Relaxed structures: RbLiSnCl6

Films of RbLiSnCl6 with (11-20) faces were cut to different thicknesses. Each has the bulk's composition, and bare surfaces. The in-plane lattice was held at the bulk's, and all atoms relaxed.

RbLiSnCl6 (P312), relaxed in r2SCAN+D3(BJ):
{"group": "P312", "cell": {"a": 6.476, "c": 7.244}, "sites": [["Cl", "6l", 0.3721, 0.0115, 0.695], ["Li", "1d", "1/3", "2/3", 0.5], ["Rb", "1a", 0, 0, 0], ["Sn", "1f", "2/3", "1/3", 0.5]]}

The (11-20) surface of RbLiSnCl6 (P312), 6.5 Å film, relaxed in HSE06:
18
Lattice="7.3555 0 0 0 11.4103 0 0 0 18.7374" pbc="T T F"
Cl 5.318 9.75 5.649
Cl 3.726 7.444 7.698
Cl 2.752 10.956 7.708
Sn 4.832 9.629 7.936
Rb 6.382 5.202 8.195
Cl 5.919 0.392 8.441
Cl 3.197 3.707 8.352
Cl 6.903 8.522 8.564
Li 3.833 1.449 8.684
Li 3.522 7.154 10.053
Cl 0.452 2.817 10.173
Cl 1.436 6.097 10.297
Cl 4.158 9.412 10.386
Rb 0.973 10.907 10.542
Sn 2.524 3.924 10.801
Cl 3.629 1.739 11.039
Cl 4.604 5.251 11.03
Cl 2.037 4.045 13.089

The (11-20) surface of RbLiSnCl6 (P312), 6.5 Å film, relaxed in PBEsol:
18
Lattice="7.2848 0 0 0 11.2428 0 0 0 18.7374" pbc="T T F"
Cl 5.318 9.566 5.661
Cl 3.694 7.292 7.735
Cl 2.717 10.804 7.677
Sn 4.803 9.485 7.95
Cl 3.176 3.698 8.339
Rb 6.291 5.134 8.254
Cl 5.901 0.419 8.429
Cl 6.87 8.373 8.624
Li 3.8 1.444 8.655
Cl 0.415 2.751 10.113
Li 3.485 7.065 10.082
Cl 1.384 6.041 10.308
Cl 4.109 9.32 10.398
Rb 0.994 10.755 10.483
Sn 2.482 3.863 10.788
Cl 3.59 1.67 11.003
Cl 4.568 5.183 11.061
Cl 1.967 3.944 13.076

The (11-20) surface of RbLiSnCl6 (P312), 6.5 Å film, relaxed in r2SCAN:
18
Lattice="7.3515 0 0 0 11.305 0 0 0 18.7374" pbc="T T F"
Cl 5.315 9.651 5.638
Cl 3.726 7.349 7.715
Cl 2.734 10.85 7.703
Sn 4.837 9.542 7.933
Rb 6.381 5.136 8.203
Cl 3.17 3.702 8.341
Cl 5.931 0.419 8.418
Cl 6.921 8.431 8.555
Li 3.822 1.446 8.665
Li 3.529 7.098 10.072
Cl 0.431 2.779 10.182
Cl 1.42 6.071 10.319
Cl 4.181 9.354 10.396
Rb 0.971 10.788 10.534
Sn 2.515 3.889 10.804
Cl 3.625 1.696 11.022
Cl 4.618 5.198 11.035
Cl 2.037 3.998 13.1

The (11-20) surface of RbLiSnCl6 (P312), 6.5 Å film, relaxed in r2SCAN+D3(BJ):
18
Lattice="7.243 0 0 0 11.2171 0 0 0 18.7374" pbc="T T F"
Cl 5.199 9.583 5.603
Cl 3.649 7.281 7.714
Cl 2.654 10.768 7.72
Sn 4.766 9.471 7.906
Rb 6.324 5.065 8.175
Cl 5.865 0.438 8.37
Cl 3.074 3.681 8.352
Cl 6.859 8.36 8.484
Li 3.753 1.438 8.67
Li 3.49 7.047 10.068
Cl 0.384 2.752 10.254
Cl 1.378 6.046 10.368
Cl 4.169 9.29 10.386
Rb 0.919 10.673 10.563
Sn 2.477 3.863 10.832
Cl 3.594 1.672 11.024
Cl 4.589 5.16 11.017
Cl 2.044 3.975 13.135

The (11-20) surface of RbLiSnCl6 (P312), 9.7 Å film, relaxed in HSE06:
27
Lattice="7.3555 0 0 0 11.4103 0 0 0 21.9829" pbc="T T F"
Cl 2.909 8.28 6.032
Cl 5.97 3.372 6.492
Cl 4.639 11.278 6.826
Rb 0.238 5.584 7.716
Li 4.626 2.242 7.755
Sn 3.124 9.727 7.827
Cl 1.504 11.403 8.065
Cl 2.714 3.596 8.76
Cl 1.703 8.268 9.271
Cl 4.854 9.077 9.363
Cl 5.252 1.983 10.177
Cl 5.215 5.496 10.356
Sn 3.678 3.678 10.991
Li 3.678 7.397 10.991
Rb 0 10.875 10.991
Cl 2.14 5.496 11.627
Cl 2.104 1.983 11.806
Cl 2.502 9.077 12.62
Cl 5.652 8.268 12.712
Cl 4.641 3.596 13.223
Cl 5.851 11.403 13.917
Li 2.73 2.242 14.228
Sn 4.231 9.727 14.156
Rb 7.117 5.584 14.267
Cl 2.716 11.278 15.156
Cl 1.386 3.372 15.491
Cl 4.446 8.28 15.951

The (11-20) surface of RbLiSnCl6 (P312), 9.7 Å film, relaxed in PBEsol:
27
Lattice="7.2848 0 0 0 11.2428 0 0 0 21.9829" pbc="T T F"
Cl 2.819 8.168 6.064
Cl 5.953 3.287 6.549
Cl 4.65 11.121 6.846
Li 4.561 2.184 7.792
Rb 0.211 5.497 7.805
Sn 3.109 9.601 7.869
Cl 1.541 0.085 8.167
Cl 2.686 3.549 8.751
Cl 1.68 8.151 9.322
Cl 4.852 8.907 9.387
Cl 5.216 1.913 10.18
Cl 5.193 5.432 10.372
Sn 3.642 3.612 10.991
Li 3.642 7.313 10.991
Rb 0 10.681 10.991
Cl 2.092 5.432 11.611
Cl 2.069 1.913 11.803
Cl 2.432 8.907 12.596
Cl 5.605 8.151 12.66
Cl 4.598 3.549 13.232
Cl 5.743 0.085 13.815
Sn 4.176 9.601 14.114
Li 2.724 2.184 14.191
Rb 7.074 5.497 14.178
Cl 2.635 11.121 15.137
Cl 1.332 3.287 15.434
Cl 4.465 8.168 15.919

The (11-20) surface of RbLiSnCl6 (P312), 9.7 Å film, relaxed in r2SCAN:
27
Lattice="7.3515 0 0 0 11.305 0 0 0 21.9829" pbc="T T F"
Cl 2.859 8.196 6.071
Cl 6.036 3.308 6.558
Cl 4.66 11.173 6.82
Li 4.622 2.196 7.772
Rb 0.246 5.571 7.786
Sn 3.123 9.659 7.856
Cl 1.538 0.069 8.12
Cl 2.722 3.563 8.749
Cl 1.687 8.214 9.317
Cl 4.868 8.984 9.377
Cl 5.25 1.911 10.189
Cl 5.232 5.439 10.368
Sn 3.676 3.62 10.991
Li 3.676 7.339 10.991
Rb 0 10.75 10.991
Cl 2.119 5.439 11.615
Cl 2.102 1.911 11.794
Cl 2.483 8.984 12.606
Cl 5.665 8.214 12.666
Cl 4.629 3.563 13.234
Cl 5.813 0.069 13.863
Sn 4.228 9.659 14.127
Li 2.729 2.196 14.211
Rb 7.106 5.571 14.197
Cl 2.691 11.173 15.163
Cl 1.316 3.308 15.425
Cl 4.493 8.196 15.912

The (11-20) surface of RbLiSnCl6 (P312), 9.7 Å film, relaxed in r2SCAN+D3(BJ):
27
Lattice="7.243 0 0 0 11.2171 0 0 0 21.9829" pbc="T T F"
Cl 2.792 8.073 6.114
Cl 5.904 3.297 6.553
Cl 4.581 11.081 6.804
Rb 0.215 5.586 7.733
Li 4.498 2.18 7.768
Sn 3.057 9.576 7.867
Cl 1.463 0.069 8.102
Cl 2.607 3.529 8.777
Cl 1.635 8.15 9.356
Cl 4.815 8.919 9.375
Cl 5.169 1.876 10.154
Cl 5.161 5.403 10.325
Sn 3.621 3.591 10.991
Li 3.621 7.284 10.991
Rb 0 10.686 10.991
Cl 2.082 5.403 11.658
Cl 2.074 1.876 11.829
Cl 5.608 8.15 12.627
Cl 2.428 8.919 12.608
Cl 4.636 3.529 13.206
Cl 5.78 0.069 13.881
Sn 4.186 9.576 14.116
Li 2.745 2.18 14.215
Rb 7.028 5.586 14.25
Cl 2.662 11.081 15.179
Cl 1.339 3.297 15.43
Cl 4.451 8.073 15.869

The (11-20) surface of RbLiSnCl6 (P312), 13.0 Å film, relaxed in HSE06:
36
Lattice="7.3555 0 0 0 11.4103 0 0 0 25.2284" pbc="T T F"
Cl 4.24 8.149 6.147
Cl 4.959 3.581 6.246
Cl 5.697 11.163 7.198
Li 4.369 1.901 7.478
Rb 6.999 5.454 7.474
Cl 2.438 0.08 7.598
Sn 3.92 9.653 7.878
Cl 2.072 8.41 8.88
Cl 1.805 3.493 9.169
Cl 5.198 9.11 9.8
Cl 4.826 2.091 9.884
Cl 4.608 5.586 9.929
Rb 0.217 0.118 10.375
Sn 3.383 3.762 10.987
Li 3.444 7.454 11.188
Cl 2.017 5.535 12.002
Cl 2.195 2.007 12.226
Cl 2.399 9.439 12.352
Cl 4.956 3.734 12.877
Cl 5.161 7.712 13.002
Cl 5.338 11.24 13.226
Li 3.912 1.749 14.041
Sn 3.972 9.467 14.241
Rb 7.138 5.823 14.854
Cl 2.529 7.796 15.344
Cl 2.748 11.292 15.299
Cl 2.158 3.405 15.428
Cl 5.55 9.198 16.059
Cl 5.283 2.705 16.348
Sn 3.436 3.948 17.35
Cl 4.918 5.786 17.631
Li 2.986 7.606 17.751
Rb 0.357 11.16 17.755
Cl 1.659 5.458 18.03
Cl 2.397 9.286 18.983
Cl 3.116 2.444 19.081

The (11-20) surface of RbLiSnCl6 (P312), 13.0 Å film, relaxed in PBEsol:
36
Lattice="7.2848 0 0 0 11.2428 0 0 0 25.2284" pbc="T T F"
Cl 4.855 3.575 6.349
Cl 4.205 7.972 6.281
Cl 5.634 11.044 7.296
Li 4.204 1.916 7.588
Rb 6.913 5.343 7.606
Cl 2.359 0.092 7.671
Sn 3.879 9.516 7.984
Cl 2.02 8.279 9.007
Cl 1.779 3.35 9.172
Cl 4.812 2.027 9.936
Cl 4.528 5.531 9.915
Cl 5.153 8.98 9.92
Rb 0.227 0.118 10.393
Sn 3.341 3.697 11.013
Li 3.362 7.379 11.15
Cl 1.935 5.465 11.989
Cl 2.182 1.93 12.266
Cl 2.36 9.349 12.332
Cl 4.925 3.727 12.897
Cl 5.102 7.552 12.963
Cl 5.35 11.087 13.239
Li 3.923 1.758 14.078
Sn 3.944 9.318 14.215
Rb 7.058 5.739 14.835
Cl 2.132 3.358 15.309
Cl 2.473 7.649 15.293
Cl 2.757 11.152 15.314
Cl 5.506 8.971 16.056
Cl 5.264 2.658 16.221
Sn 3.406 3.895 17.245
Cl 4.925 5.713 17.557
Li 3.081 7.538 17.64
Rb 0.372 10.965 17.622
Cl 1.651 5.422 17.933
Cl 3.08 2.351 18.948
Cl 2.43 9.197 18.879

The (11-20) surface of RbLiSnCl6 (P312), 13.0 Å film, relaxed in r2SCAN:
36
Lattice="7.3515 0 0 0 11.305 0 0 0 25.2284" pbc="T T F"
Cl 4.927 3.62 6.339
Cl 4.261 7.992 6.269
Cl 5.696 11.063 7.24
Li 4.318 1.91 7.534
Cl 2.418 0.082 7.622
Rb 7.013 5.469 7.564
Sn 3.918 9.56 7.946
Cl 2.045 8.327 8.956
Cl 1.786 3.402 9.178
Cl 4.83 2.03 9.919
Cl 4.565 5.542 9.9
Cl 5.181 9.048 9.891
Rb 0.236 0.115 10.36
Sn 3.371 3.713 11.001
Li 3.398 7.402 11.162
Cl 1.977 5.48 12.01
Cl 2.21 1.944 12.252
Cl 2.384 9.392 12.349
Cl 4.967 3.74 12.879
Cl 5.142 7.596 12.976
Cl 5.374 11.132 13.218
Li 3.953 1.75 14.066
Sn 3.98 9.365 14.228
Rb 7.115 5.768 14.868
Cl 2.171 3.395 15.337
Cl 2.521 7.682 15.31
Cl 2.787 11.194 15.328
Cl 5.566 9.055 16.051
Cl 5.307 2.674 16.272
Sn 3.433 3.908 17.282
Cl 4.933 5.735 17.606
Li 3.034 7.563 17.694
Rb 0.339 11.122 17.664
Cl 1.655 5.411 17.989
Cl 2.424 9.272 18.889
Cl 3.091 2.34 18.96

The (11-20) surface of RbLiSnCl6 (P312), 13.0 Å film, relaxed in r2SCAN+D3(BJ):
36
Lattice="7.243 0 0 0 11.2171 0 0 0 25.2284" pbc="T T F"
Cl 4.227 7.879 6.326
Cl 5.078 3.643 6.466
Cl 5.707 10.955 7.262
Cl 2.423 0.107 7.578
Li 4.385 1.907 7.562
Rb 7.029 5.617 7.738
Sn 3.891 9.492 7.959
Cl 1.977 8.304 8.976
Cl 1.676 3.317 9.228
Cl 4.442 5.475 9.891
Cl 5.126 8.963 9.911
Cl 4.722 1.946 9.967
Rb 0.271 0.111 10.338
Sn 3.277 3.655 11.028
Li 3.317 7.324 11.172
Cl 1.882 5.43 12.025
Cl 2.134 1.9 12.311
Cl 2.344 9.32 12.349
Cl 4.899 3.711 12.88
Cl 5.109 7.509 12.918
Cl 5.361 11.039 13.203
Li 3.926 1.715 14.057
Sn 3.966 9.263 14.201
Rb 6.972 5.72 14.89
Cl 2.117 3.354 15.317
Cl 2.521 7.555 15.261
Cl 2.801 11.084 15.337
Cl 5.567 8.926 16
Cl 5.266 2.695 16.252
Sn 3.352 3.884 17.269
Rb 0.214 0.008 17.491
Cl 4.82 5.715 17.65
Li 2.858 7.516 17.666
Cl 1.536 5.346 17.967
Cl 2.165 9.251 18.763
Cl 3.016 2.271 18.903
